Relaxed structures: Ge3C2

Films of Ge3C2 with (110) faces were cut to different thicknesses. Each has the bulk's composition, and bare surfaces. The in-plane lattice was held at the bulk's, and all atoms relaxed.

Ge3C2 (Imm2), relaxed in PBEsol (GPAW):
{"group": "Imm2", "cell": {"a": 3.315, "b": 17.193, "c": 4.795}, "sites": [["C", "4d", 0, 0.207, 0.2448], ["C", "4d", 0, 0.3902, 0.2483], ["Ge", "2a", 0, 0, 0.2406], ["Ge", "2b", 0, 0.5, 0.0873], ["Ge", "4d", 0, 0.1175, 0.9826], ["Ge", "4d", 0, 0.2991, 0.9853]]}

The (110) surface of Ge3C2 (Imm2), 4.9 Å film, relaxed in r2SCAN (VASP):
15
Lattice="9.0138 -0.0187 0 -1.2601 4.6153 0 0 0 17.556" pbc="T T F"
Ge -0.7 3.837 6.21
Ge 3.673 0.931 6.855
C 6.841 3.467 7.404
C 0.829 4.365 7.522
Ge 4.928 3.994 7.735
C 3.744 2.421 8.239
Ge 0.781 0.662 8.778
Ge 7.529 2.209 8.77
Ge 1.936 3.162 8.786
C 6.349 0.653 9.317
Ge 4.529 1.405 9.821
C 7.871 3.808 10.034
C 1.889 4.595 10.152
Ge 5.907 4.02 10.701
Ge 0.442 4.149 11.346

The (110) surface of Ge3C2 (Imm2), 4.9 Å film, relaxed in PBEsol (GPAW):
15
Lattice="9.0771 -0.0068 0 -1.2628 4.6254 0 0 0 17.556" pbc="T T F"
Ge -0.664 3.754 6.242
Ge 3.717 0.923 6.891
C 6.882 3.535 7.422
C 0.841 4.379 7.536
Ge 4.95 4.038 7.745
C 3.761 2.457 8.235
Ge 7.598 2.23 8.75
Ge 0.785 0.673 8.778
Ge 1.94 3.17 8.806
C 6.392 0.69 9.321
Ge 4.564 1.447 9.811
C 7.93 3.829 10.02
C 3.156 0.033 10.134
Ge 5.947 4.017 10.665
Ge 0.467 4.063 11.314

The (110) surface of Ge3C2 (Imm2), 8.1 Å film, relaxed in PBEsol (GPAW):
25
Lattice="9.0771 -0.0068 0 -1.2628 4.6254 0 0 0 20.806" pbc="T T F"
Ge -0.589 4.37 6.281
Ge 4.13 0.747 6.851
C 1.281 4.28 7.011
C 7.111 3.701 7.701
Ge 5.081 4.021 7.858
C 3.949 2.319 8.101
Ge 2.05 3.013 8.328
Ge 0.384 1.066 8.456
Ge 7.442 2.238 9.094
C 6.276 0.601 9.475
Ge 4.402 1.266 9.794
C 1.963 4.174 10.01
Ge 0.032 4.614 10.403
C 7.669 3.247 10.796
Ge 5.783 4.128 11.012
C 4.507 2.603 11.331
Ge 2.671 3.42 11.712
Ge 1.531 1.379 12.35
Ge 8.184 2.202 12.478
C 6.901 0.64 12.705
Ge 5.061 1.531 12.948
C 3.476 0.223 13.105
C -0.875 3.692 13.795
Ge 6.282 3.819 13.955
Ge 1.953 0.094 14.525

The (110) surface of Ge3C2 (Imm2), 11.4 Å film, relaxed in PBEsol (GPAW):
35
Lattice="9.0771 -0.0068 0 -1.2628 4.6254 0 0 0 24.0559" pbc="T T F"
Ge -0.647 4.264 6.22
Ge 4.074 0.736 6.861
C 1.197 4.3 7.029
C 7.066 3.663 7.665
Ge 5.059 3.99 7.864
C 3.916 2.313 8.12
Ge 0.371 1.045 8.348
Ge 2.024 3.031 8.352
Ge 7.417 2.22 9.085
C 6.258 0.574 9.473
Ge 4.408 1.264 9.793
C 1.972 4.209 10.036
Ge -0.002 4.618 10.292
C 7.577 3.324 10.758
Ge 5.736 4.142 11.044
C 4.526 2.533 11.362
Ge 2.717 3.321 11.663
Ge 1.185 1.571 12.028
Ge 8.054 2.293 12.393
C 6.896 0.696 12.694
Ge 5.036 1.466 13.012
C 2.604 4.451 13.298
Ge 1.922 0.173 13.764
C -0.833 3.444 14.02
Ge 6.38 4.287 14.262
C 5.137 2.754 14.583
Ge 3.303 3.582 14.971
Ge 2.154 1.532 15.707
Ge -0.279 2.402 15.704
C 7.534 0.815 15.936
Ge 5.697 1.679 16.192
C 4.134 0.377 16.391
C -0.212 3.915 17.027
Ge 6.936 4.003 17.195
Ge 2.658 0.196 17.836
